Relaxed structures: Ba2AlNbO6

Hydrostatic pressure was applied to Ba2AlNbO6. The atoms and the lattice relaxed at each pressure.

Ba2AlNbO6 (Fm-3m), at 1.5 GPa, relaxed in r2SCAN (our DFT code):
{"group": "Fm-3m", "cell": {"a": 7.954}, "sites": [["Al", "4a", 0, 0, 0], ["Ba", "8c", 0.25, 0.25, 0.25], ["Nb", "4b", 0, 0, 0.5], ["O", "24e", 0, 0, 0.2474]]}

Ba2AlNbO6 (Fm-3m), at 1.5 GPa, relaxed in PBEsol (our DFT code):
{"group": "Fm-3m", "cell": {"a": 7.913}, "sites": [["Al", "4a", 0, 0, 0], ["Ba", "8c", 0.25, 0.25, 0.25], ["Nb", "4b", 0, 0, 0.5], ["O", "24e", 0, 0, 0.2473]]}

Ba2AlNbO6 (Fm-3m), at 1.5 GPa, relaxed in LDA (SIESTA):
{"group": "Fm-3m", "cell": {"a": 7.867}, "sites": [["Al", "4a", 0, 0, 0], ["Ba", "8c", 0.25, 0.25, 0.25], ["Nb", "4b", 0, 0, 0.5], ["O", "24e", 0, 0, 0.2467]]}

Ba2AlNbO6 (Fm-3m), at 3 GPa, relaxed in r2SCAN (our DFT code):
{"group": "Fm-3m", "cell": {"a": 7.932}, "sites": [["Al", "4a", 0, 0, 0], ["Ba", "8c", 0.25, 0.25, 0.25], ["Nb", "4b", 0, 0, 0.5], ["O", "24e", 0, 0, 0.2471]]}

Ba2AlNbO6 (Fm-3m), at 3 GPa, relaxed in PBEsol (our DFT code):
{"group": "Fm-3m", "cell": {"a": 7.891}, "sites": [["Al", "4a", 0, 0, 0], ["Ba", "8c", 0.25, 0.25, 0.25], ["Nb", "4b", 0, 0, 0.5], ["O", "24e", 0, 0, 0.2471]]}

Ba2AlNbO6 (Fm-3m), at 3 GPa, relaxed in LDA (SIESTA):
{"group": "Fm-3m", "cell": {"a": 7.848}, "sites": [["Al", "4a", 0, 0, 0], ["Ba", "8c", 0.25, 0.25, 0.25], ["Nb", "4b", 0, 0, 0.5], ["O", "24e", 0, 0, 0.2465]]}

Ba2AlNbO6 (Fm-3m), at 6 GPa, relaxed in r2SCAN (our DFT code):
{"group": "Fm-3m", "cell": {"a": 7.892}, "sites": [["Al", "4a", 0, 0, 0], ["Ba", "8c", 0.25, 0.25, 0.25], ["Nb", "4b", 0, 0, 0.5], ["O", "24e", 0, 0, 0.2468]]}

Ba2AlNbO6 (Fm-3m), at 6 GPa, relaxed in PBEsol (our DFT code):
{"group": "Fm-3m", "cell": {"a": 7.851}, "sites": [["Al", "4a", 0, 0, 0], ["Ba", "8c", 0.25, 0.25, 0.25], ["Nb", "4b", 0, 0, 0.5], ["O", "24e", 0, 0, 0.2467]]}

Ba2AlNbO6 (Fm-3m), at 6 GPa, relaxed in LDA (SIESTA):
{"group": "Fm-3m", "cell": {"a": 7.809}, "sites": [["Al", "4a", 0, 0, 0], ["Ba", "8c", 0.25, 0.25, 0.25], ["Nb", "4b", 0, 0, 0.5], ["O", "24e", 0, 0, 0.2461]]}
